Relaxed structures: Fe4Co3Pd

The Co and Pd atoms of Fe4Co3Pd were arranged in different patterns on the sites that they share. All patterns used one cell of 16 atoms with 8 of these sites, and the atoms and the lattice relaxed.

Fe4Co3Pd (P4/mmm), P4/mmm order with 50% unlike pairs, spin-polarized, relaxed in LDA (VASP):
{"group": "P4/mmm", "cell": {"a": 3.485, "c": 6.94}, "sites": [["Co", "1b", 0, 0, 0.5], ["Co", "1c", 0.5, 0.5, 0], ["Co", "1d", 0.5, 0.5, 0.5], ["Fe", "4i", 0, 0.5, 0.2634], ["Pd", "1a", 0, 0, 0]]}

Fe4Co3Pd (P4/mmm), P4/mmm order with 33% unlike pairs, spin-polarized, relaxed in LDA (VASP):
{"group": "P4/mmm", "cell": {"a": 5.68, "c": 2.773}, "sites": [["Co", "1a", 0, 0, 0], ["Co", "2f", 0, 0.5, 0], ["Fe", "4k", 0.2367, 0.2367, 0.5], ["Pd", "1c", 0.5, 0.5, 0]]}
